Relaxed structures: GaInO3

The amount of Pb in GaInO3 was varied, by putting it in place of one In atom in cells of 40 and 20 atoms. In each cell the atoms and the lattice relaxed.

Pb substituting for In in GaInO3 (R3c), 12.5% Pb, spin-polarized, relaxed in PBE (Quantum ESPRESSO):
{"group": "R3", "cell": {"a": 10.707, "c": 14.028}, "sites": [["Ga", "3a", 0, 0, 0.3554], ["Ga", "3a", 0, 0, 0.8549], ["Ga", "9b", 0.0044, 0.5015, 0.8542], ["Ga", "9b", 0.1679, 0.8315, 0.6891], ["In", "3a", 0, 0, 0.1375], ["In", "9b", 0.1664, 0.833, 0.9701], ["In", "9b", 0.167, 0.8318, 0.4701], ["O", "9b", 0.0084, 0.3147, 0.5864], ["O", "9b", 0.0089, 0.8009, 0.5859], ["O", "9b", 0.0096, 0.6952, 0.0857], ["O", "9b", 0.0099, 0.1934, 0.0863], ["O", "9b", 0.0165, 0.861, 0.2529], ["O", "9b", 0.0206, 0.1609, 0.754], ["O", "9b", 0.1734, 0.1471, 0.9197], ["O", "9b", 0.1749, 0.0261, 0.4207], ["Pb", "3a", 0, 0, 0.627]]}

Pb substituting for In in GaInO3 (R3c), 25% Pb, spin-polarized, relaxed in PBE (Quantum ESPRESSO):
20
Lattice="-2.6893 -4.6581 0 5.3787 0 0 2.6893 1.5527 9.3614" pbc="T T T"
Pb 0 -3.105 0.556
O 3.172 -3.024 1.128
O 1.174 -1.235 1.128
O 3.723 -0.399 1.128
Ga 5.379 0 2.082
In 2.689 -1.553 2.777
O 1.733 -3.359 3.48
O 4.732 -1.477 3.48
O 1.603 0.179 3.48
Ga 0 -3.105 4.394
In 5.379 0 5.118
O 3.777 -2.935 5.802
O 0.948 -1.804 5.802
O 3.342 0.081 5.802
Ga 2.689 -1.553 6.717
In 0 -3.105 7.42
O 2.038 -3.036 8.104
O 4.299 -1.375 8.104
O 1.73 -0.247 8.104
Ga 5.379 0 9.004

Pb substituting for In in GaInO3 (R3c), 25% Pb, spin-polarized, relaxed in r2SCAN+D3(BJ) (GPAW):
20
Lattice="-2.6546 -4.598 0 5.3093 0 0 2.6546 1.5327 9.1765" pbc="T T T"
Pb 0 -3.065 0.574
O 3.12 -2.983 1.081
O 1.166 -1.211 1.081
O 3.678 -0.404 1.081
Ga 5.309 0 2.063
In 2.655 -1.533 2.727
O 1.715 -3.319 3.398
O 4.672 -1.454 3.398
O 1.578 0.175 3.398
Ga 0 -3.065 4.334
In 5.309 0 5.033
O 3.735 -2.898 5.677
O 0.932 -1.785 5.677
O 3.297 0.086 5.677
Ga 2.655 -1.533 6.61
In 0 -3.065 7.297
O 2.017 -2.987 7.935
O 4.233 -1.358 7.935
O 1.714 -0.253 7.935
Ga 5.309 0 8.85
